Relaxed structures: InAs

In InAs, every As atom was replaced by N, P or Sb. Each began in the structure of InAs, and the atoms and the lattice relaxed within its symmetry.

InAs (P63mc), relaxed in PBE (VASP):
{"group": "P6_3mc", "cell": {"a": 4.367, "c": 7.175}, "sites": [["As", "2b", "1/3", "2/3", 0.3742], ["In", "2b", "1/3", "2/3", 0.9998]]}

InAs (P63mc), relaxed in r2SCAN+SOC (VASP):
{"group": "P6_3mc", "cell": {"a": 4.309, "c": 7.082}, "sites": [["As", "2b", "1/3", "2/3", 0.3742], ["In", "2b", "1/3", "2/3", 0.9998]]}

InP (P63mc), relaxed in PBE (VASP):
{"group": "P6_3mc", "cell": {"a": 4.206, "c": 6.9}, "sites": [["In", "2b", "1/3", "2/3", 0.9996], ["P", "2b", "1/3", "2/3", 0.3744]]}

InSb (P63mc), relaxed in PBE (VASP):
{"group": "P6_3mc", "cell": {"a": 4.678, "c": 7.702}, "sites": [["In", "2b", "1/3", "2/3", 0], ["Sb", "2b", "1/3", "2/3", 0.374]]}

InSb (P63mc), relaxed in r2SCAN+SOC (VASP):
{"group": "P6_3mc", "cell": {"a": 4.624, "c": 7.617}, "sites": [["In", "2b", "1/3", "2/3", 0.0001], ["Sb", "2b", "1/3", "2/3", 0.3739]]}

InP (P63mc), held on the lattice of InAs, relaxed in PBE (VASP):
{"group": "P6_3mc", "cell": {"a": 4.367, "c": 7.175}, "sites": [["In", "2b", "1/3", "2/3", 0.9995], ["P", "2b", "1/3", "2/3", 0.3745]]}
